Relaxed structures: Hf4ZnSn

Films of Hf4ZnSn with (010) faces were cut to different thicknesses. Each has the bulk's composition, and bare surfaces. Indices refer to the conventional cell of the ordered crystal (C2/m). On the tetragonal axes of the simpler crystal in which Zn and Sn aren't told apart, (010) is of the type {100}. The in-plane lattice was held at the bulk's, and all atoms relaxed.

The (010) surface of Hf4ZnSn (C2/m), 3.6 Å film, relaxed in PBEsol (GPAW):
12
Lattice="6.5732 0 0 -3.228 10.1265 0 0 0 14.8155" pbc="T T F"
Sn 0 0 6.426
Zn 3.287 0 6.619
Hf 0.053 3.396 6.643
Hf 3.274 3.425 6.621
Hf 0.071 6.702 6.621
Hf 3.292 6.731 6.643
Hf 1.685 1.638 8.195
Hf 4.906 1.668 8.173
Zn 1.673 5.063 8.196
Hf -1.561 8.459 8.173
Hf 1.66 8.488 8.195
Sn -1.614 5.063 8.39

The (010) surface of Hf4ZnSn (C2/m), 5.4 Å film, relaxed in PBEsol (GPAW):
18
Lattice="6.5732 0 0 -3.228 10.1265 0 0 0 16.6311" pbc="T T F"
Hf 0.096 3.48 6.515
Hf 3.238 3.561 6.476
Hf 0.107 6.566 6.476
Hf 3.249 6.646 6.515
Sn 0 0 6.665
Zn 3.287 0 6.837
Hf 1.753 1.864 8.316
Hf 4.881 1.941 8.316
Sn -1.614 5.063 8.316
Zn 1.673 5.063 8.316
Hf -1.536 8.186 8.316
Hf 1.592 8.263 8.316
Zn 3.287 0 9.794
Sn 0 0 9.966
Hf 0.096 3.48 10.116
Hf 3.249 6.646 10.116
Hf 3.238 3.561 10.155
Hf 0.107 6.566 10.155

The (010) surface of Hf4ZnSn (C2/m), 7.3 Å film, relaxed in PBEsol (GPAW):
24
Lattice="6.5732 0 0 -3.228 10.1265 0 0 0 18.4466" pbc="T T F"
Sn 0 0 6.303
Zn 3.287 0 6.627
Hf 0.094 3.468 6.613
Hf 3.224 3.534 6.581
Hf 0.121 6.593 6.581
Hf 3.251 6.658 6.613
Hf 1.712 1.668 8.244
Hf 4.895 1.733 8.23
Hf -1.549 8.394 8.23
Hf 1.633 8.459 8.244
Sn -1.614 5.063 8.378
Zn 1.673 5.063 8.409
Zn 3.287 0 10.037
Sn 0 0 10.068
Hf 0.065 3.33 10.217
Hf 3.247 3.396 10.203
Hf 0.098 6.731 10.203
Hf 3.28 6.796 10.217
Hf 4.865 1.595 11.833
Zn 1.673 5.063 11.82
Hf -1.52 8.532 11.833
Hf 1.735 1.529 11.866
Hf 1.61 8.597 11.866
Sn -1.614 5.063 12.144
